Relaxed structures: MgYPt4Al2

Films of MgYPt4Al2 with (11-20) faces were cut to different thicknesses. Each has the bulk's composition, and bare surfaces. Indices refer to the conventional cell of the ordered crystal (R-3m). The in-plane lattice was held at the bulk's, and all atoms relaxed.

MgYPt4Al2 (R-3m), relaxed in PBEsol:
{"group": "R-3m", "cell": {"a": 4.288, "c": 25.107}, "sites": [["Al", "6c", 0, 0, 0.2414], ["Mg", "3b", 0, 0, 0.5], ["Pt", "6c", 0, 0, 0.1302], ["Pt", "6c", 0, 0, 0.3992], ["Y", "3a", 0, 0, 0]]}

The (11-20) surface of MgYPt4Al2 (R-3m), 4.3 Å film, relaxed in r2SCAN:
16
Lattice="8.8749 0.0441 0 -2.1067 7.1211 0 0 0 15.1442" pbc="T T F"
Mg 4.437 0.022 6.227
Pt 4.568 2.764 6.492
Pt 2.2 4.401 6.492
Pt 6.922 0.815 6.572
Pt -0.154 6.35 6.572
Al 2.161 1.843 6.662
Y -1.053 3.561 6.722
Al 4.607 5.322 6.662
Y 0 0 8.422
Al 5.661 1.761 8.483
Al 1.108 5.404 8.483
Pt 0.899 2.789 8.572
Pt 5.869 4.376 8.572
Pt 3.253 0.841 8.652
Pt 3.515 6.324 8.652
Mg 3.384 3.583 8.917

The (11-20) surface of MgYPt4Al2 (R-3m), 4.3 Å film, relaxed in PBEsol:
16
Lattice="8.7277 0 0 -2.1071 7.1224 0 0 0 15.1442" pbc="T T F"
Mg 4.364 0 6.205
Pt 4.491 2.739 6.527
Pt 2.13 4.384 6.527
Pt 6.869 0.774 6.579
Al 2.062 1.832 6.639
Al 4.559 5.29 6.639
Pt -0.249 6.348 6.579
Y -1.054 3.561 6.659
Y 0 0 8.485
Al 5.612 1.729 8.505
Al 1.009 5.394 8.505
Pt 3.183 0.822 8.617
Pt 0.805 2.787 8.565
Pt 5.816 4.336 8.565
Pt 3.437 6.3 8.617
Mg 3.31 3.561 8.939

The (11-20) surface of MgYPt4Al2 (R-3m), 6.4 Å film, relaxed in r2SCAN:
24
Lattice="8.8749 0.0441 0 -2.1067 7.1211 0 0 0 17.2884" pbc="T T F"
Mg 4.437 0.022 6.085
Pt 4.654 2.764 6.54
Pt 2.115 4.401 6.54
Pt 6.846 0.8 6.63
Al 2.155 1.85 6.587
Al 4.613 5.315 6.587
Pt -0.077 6.365 6.63
Y -1.053 3.561 6.699
Y 0 0 8.644
Pt 3.324 0.906 8.644
Al 5.762 1.781 8.644
Pt 0.897 2.742 8.644
Mg 3.384 3.583 8.644
Pt 5.872 4.423 8.644
Al 1.006 5.384 8.644
Pt 3.444 6.259 8.644
Y -1.053 3.561 10.589
Pt 6.846 0.8 10.659
Al 2.155 1.85 10.702
Pt 4.654 2.764 10.749
Pt 2.115 4.401 10.749
Al 4.613 5.315 10.702
Pt -0.077 6.365 10.659
Mg 4.437 0.022 11.204

The (11-20) surface of MgYPt4Al2 (R-3m), 6.4 Å film, relaxed in PBEsol:
24
Lattice="8.7277 0 0 -2.1071 7.1224 0 0 0 17.2884" pbc="T T F"
Mg 4.364 0 6.081
Pt 6.78 0.768 6.626
Al 2.077 1.833 6.575
Pt 4.59 2.735 6.551
Pt 2.031 4.388 6.551
Al 4.543 5.29 6.575
Pt -0.16 6.354 6.626
Y -1.054 3.561 6.662
Y 0 0 8.644
Pt 3.238 0.877 8.644
Al 5.695 1.75 8.644
Pt 0.833 2.732 8.644
Mg 3.31 3.561 8.644
Pt 5.787 4.39 8.644
Al 0.925 5.372 8.644
Pt 3.383 6.245 8.644
Y -1.054 3.561 10.626
Pt 6.78 0.768 10.662
Al 2.077 1.833 10.713
Pt 4.59 2.735 10.738
Pt 2.031 4.388 10.738
Al 4.543 5.29 10.713
Pt -0.16 6.354 10.662
Mg 4.364 0 11.207

The (11-20) surface of MgYPt4Al2 (R-3m), 8.6 Å film, relaxed in r2SCAN:
32
Lattice="8.8749 0.0441 0 -2.1067 7.1211 0 0 0 19.4326" pbc="T T F"
Mg 4.437 0.022 6.116
Pt 4.653 2.741 6.53
Pt 2.115 4.424 6.53
Pt 6.86 0.776 6.604
Al 2.139 1.874 6.567
Al 4.629 5.291 6.567
Pt -0.092 6.39 6.604
Y -1.053 3.561 6.742
Y 0 0 8.645
Al 5.792 1.769 8.626
Mg 3.384 3.583 8.612
Al 0.976 5.396 8.626
Pt 3.27 0.919 8.66
Pt 0.938 2.782 8.667
Pt 5.831 4.383 8.667
Pt 3.498 6.247 8.66
Mg 4.437 0.022 10.821
Pt 6.884 0.822 10.766
Al 2.029 1.836 10.806
Pt 4.552 2.686 10.773
Y -1.053 3.561 10.788
Pt 2.217 4.479 10.773
Al 4.739 5.329 10.806
Pt -0.116 6.343 10.766
Y 0 0 12.691
Pt 0.961 2.829 12.828
Pt 5.807 4.336 12.828
Pt 3.168 0.864 12.903
Al 5.682 1.73 12.865
Al 1.086 5.435 12.865
Pt 3.6 6.301 12.903
Mg 3.384 3.583 13.316

The (11-20) surface of MgYPt4Al2 (R-3m), 8.6 Å film, relaxed in PBEsol:
32
Lattice="8.7277 0 0 -2.1071 7.1224 0 0 0 19.4326" pbc="T T F"
Mg 4.364 0 6.114
Pt 4.582 2.713 6.542
Pt 2.039 4.409 6.542
Pt 6.794 0.746 6.604
Al 2.059 1.856 6.556
Al 4.562 5.266 6.556
Pt -0.174 6.376 6.604
Y -1.054 3.561 6.699
Y 0 0 8.643
Al 5.72 1.744 8.629
Mg 3.31 3.561 8.621
Al 0.901 5.379 8.629
Pt 3.184 0.891 8.657
Pt 0.874 2.769 8.663
Pt 5.746 4.354 8.663
Pt 3.437 6.232 8.657
Mg 4.364 0 10.811
Pt 6.8 0.793 10.77
Al 1.955 1.817 10.803
Pt 4.491 2.671 10.776
Y -1.054 3.561 10.79
Pt 2.13 4.452 10.776
Al 4.666 5.305 10.803
Pt -0.179 6.33 10.77
Y 0 0 12.734
Pt 0.88 2.815 12.829
Pt 5.741 4.308 12.829
Pt 3.093 0.848 12.891
Al 5.615 1.705 12.877
Al 1.005 5.417 12.877
Pt 3.528 6.274 12.891
Mg 3.31 3.561 13.319

The (11-20) surface of MgYPt4Al2 (R-3m), 10.7 Å film, relaxed in r2SCAN:
40
Lattice="8.8749 0.0441 0 -2.1067 7.1211 0 0 0 21.5769" pbc="T T F"
Mg 4.437 0.022 6.117
Pt 4.648 2.736 6.543
Pt 2.12 4.429 6.543
Pt 6.862 0.774 6.599
Al 2.129 1.883 6.576
Al 4.639 5.282 6.576
Pt -0.094 6.391 6.599
Y -1.053 3.561 6.721
Y 0 0 8.623
Pt 3.27 0.923 8.645
Al 5.811 1.757 8.623
Al 0.957 5.409 8.623
Pt 3.498 6.242 8.645
Pt 0.926 2.794 8.66
Mg 3.384 3.583 8.652
Pt 5.842 4.371 8.66
Mg 4.437 0.022 10.788
Pt 6.859 0.79 10.788
Al 1.975 1.811 10.788
Pt 4.631 2.696 10.788
Y -1.053 3.561 10.788
Pt 2.137 4.469 10.788
Al 4.794 5.354 10.788
Pt -0.091 6.375 10.788
Pt 3.27 0.923 12.932
Pt 0.926 2.794 12.917
Mg 3.384 3.583 12.924
Pt 5.842 4.371 12.917
Pt 3.498 6.242 12.932
Y 0 0 12.954
Al 5.811 1.757 12.954
Al 0.957 5.409 12.954
Y -1.053 3.561 14.856
Pt 6.862 0.774 14.977
Al 2.129 1.883 15.001
Pt 4.648 2.736 15.034
Pt 2.12 4.429 15.034
Al 4.639 5.282 15.001
Pt -0.094 6.391 14.977
Mg 4.437 0.022 15.459

The (11-20) surface of MgYPt4Al2 (R-3m), 10.7 Å film, relaxed in PBEsol:
40
Lattice="8.7277 0 0 -2.1071 7.1224 0 0 0 21.5769" pbc="T T F"
Mg 4.364 0 6.112
Pt 6.795 0.744 6.596
Al 2.051 1.863 6.565
Pt 4.577 2.709 6.555
Pt 2.043 4.414 6.555
Al 4.569 5.259 6.565
Pt -0.174 6.379 6.596
Y -1.054 3.561 6.68
Y 0 0 8.62
Pt 3.183 0.893 8.645
Al 5.741 1.732 8.624
Al 0.88 5.391 8.624
Pt 3.438 6.23 8.645
Pt 0.865 2.78 8.658
Mg 3.31 3.561 8.66
Pt 5.756 4.343 8.658
Mg 4.364 0 10.788
Pt 6.78 0.764 10.788
Al 1.905 1.791 10.788
Pt 4.572 2.678 10.788
Y -1.054 3.561 10.788
Pt 2.049 4.445 10.788
Al 4.716 5.332 10.788
Pt -0.16 6.358 10.788
Pt 3.183 0.893 12.932
Pt 0.865 2.78 12.919
Mg 3.31 3.561 12.917
Pt 5.756 4.343 12.919
Pt 3.438 6.23 12.932
Y 0 0 12.957
Al 5.741 1.732 12.953
Al 0.88 5.391 12.953
Y -1.054 3.561 14.897
Pt 6.795 0.744 14.981
Al 2.051 1.863 15.012
Pt 4.577 2.709 15.022
Pt 2.043 4.414 15.022
Al 4.569 5.259 15.012
Pt -0.174 6.379 14.981
Mg 4.364 0 15.465
